Relaxed structures: MgZn3O4

In MgZn3O4, one Zn atom in 12 was replaced by Li, In or Sb. All runs used one cell of 32 atoms, in which the atoms and the lattice relaxed.

Li substituting for Zn in MgZn3O4 (Pm-3m), 1 in 12, relaxed in PBE (Quantum ESPRESSO):
{"group": "I4/mmm", "cell": {"a": 8.617, "c": 8.528}, "sites": [["Li", "2a", 0, 0, 0], ["Mg", "8h", 0.2482, 0.2482, 0], ["O", "4d", 0, 0.5, 0.25], ["O", "4e", 0, 0, 0.2534], ["O", "8f", 0.25, 0.25, 0.25], ["O", "8i", 0, 0.254, 0], ["O", "8j", 0, 0.2497, 0.5], ["Zn", "2b", 0, 0, 0.5], ["Zn", "4c", 0, 0.5, 0], ["Zn", "16n", 0, 0.2472, 0.2468]]}

In substituting for Zn in MgZn3O4 (Pm-3m), 1 in 12, relaxed in PBE (Quantum ESPRESSO):
{"group": "I4/mmm", "cell": {"a": 8.724, "c": 8.734}, "sites": [["In", "2a", 0, 0, 0], ["Mg", "8h", 0.2461, 0.2461, 0.5], ["O", "4d", 0, 0.5, 0.25], ["O", "4e", 0, 0, 0.2527], ["O", "8f", 0.25, 0.25, 0.25], ["O", "8i", 0, 0.2526, 0], ["O", "8j", 0, 0.2498, 0.5], ["Zn", "2b", 0, 0, 0.5], ["Zn", "4c", 0, 0.5, 0], ["Zn", "16n", 0, 0.2536, 0.2537]]}

Sb substituting for Zn in MgZn3O4 (Pm-3m), 1 in 12, relaxed in PBE (Quantum ESPRESSO):
{"group": "I4/mmm", "cell": {"a": 8.782, "c": 8.791}, "sites": [["Mg", "8h", 0.2437, 0.2437, 0.5], ["O", "4d", 0, 0.5, 0.25], ["O", "4e", 0, 0, 0.2617], ["O", "8f", 0.25, 0.25, 0.25], ["O", "8i", 0, 0.2609, 0], ["O", "8j", 0, 0.2496, 0.5], ["Sb", "2a", 0, 0, 0], ["Zn", "2b", 0, 0, 0.5], ["Zn", "4c", 0, 0.5, 0], ["Zn", "16n", 0, 0.2556, 0.2557]]}
